Relaxed structures: InGa3N4

Biaxial strain was applied to InGa3N4 in the (0001) plane. Positive strain is tensile. Indices refer to the conventional cell of the ordered crystal (P3m1). The atoms and the rest of the lattice relaxed, so that the only stress is the imposed one.

InGa3N4 (P3m1), -0.5% biaxial strain in the (0001) plane, relaxed in PBE (ABINIT):
{"group": "P3m1", "cell": {"a": 3.289, "c": 10.862}, "sites": [["Ga", "1a", 0, 0, 0.5017], ["Ga", "1c", "2/3", "1/3", 0.2623], ["Ga", "1c", "2/3", "1/3", 0.7409], ["In", "1a", 0, 0, 0.0022], ["N", "1a", 0, 0, 0.2045], ["N", "1a", 0, 0, 0.683], ["N", "1c", "2/3", "1/3", 0.4437], ["N", "1c", "2/3", "1/3", 0.9199]]}

InGa3N4 (P3m1), +0.5% biaxial strain in the (0001) plane, relaxed in PBE (ABINIT):
{"group": "P3m1", "cell": {"a": 3.322, "c": 10.807}, "sites": [["Ga", "1a", 0, 0, 0.5013], ["Ga", "1c", "2/3", "1/3", 0.2617], ["Ga", "1c", "2/3", "1/3", 0.7405], ["In", "1a", 0, 0, 0.0012], ["N", "1a", 0, 0, 0.2048], ["N", "1a", 0, 0, 0.6837], ["N", "1c", "2/3", "1/3", 0.4442], ["N", "1c", "2/3", "1/3", 0.9207]]}

InGa3N4 (P3m1), +1% biaxial strain in the (0001) plane, relaxed in PBE (ABINIT):
{"group": "P3m1", "cell": {"a": 3.338, "c": 10.78}, "sites": [["Ga", "1a", 0, 0, 0.501], ["Ga", "1c", "2/3", "1/3", 0.2615], ["Ga", "1c", "2/3", "1/3", 0.7404], ["In", "1a", 0, 0, 0.0007], ["N", "1a", 0, 0, 0.205], ["N", "1a", 0, 0, 0.684], ["N", "1c", "2/3", "1/3", 0.4445], ["N", "1c", "2/3", "1/3", 0.9212]]}

InGa3N4 (P3m1), +1% biaxial strain in the (0001) plane, other dimensions held, relaxed in PBE (ABINIT):
{"group": "P3m1", "cell": {"a": 3.338, "c": 10.834}, "sites": [["Ga", "1a", 0, 0, 0.5012], ["Ga", "1c", "2/3", "1/3", 0.2617], ["Ga", "1c", "2/3", "1/3", 0.7406], ["In", "1a", 0, 0, 0.0009], ["N", "1a", 0, 0, 0.2048], ["N", "1a", 0, 0, 0.6838], ["N", "1c", "2/3", "1/3", 0.4443], ["N", "1c", "2/3", "1/3", 0.921]]}
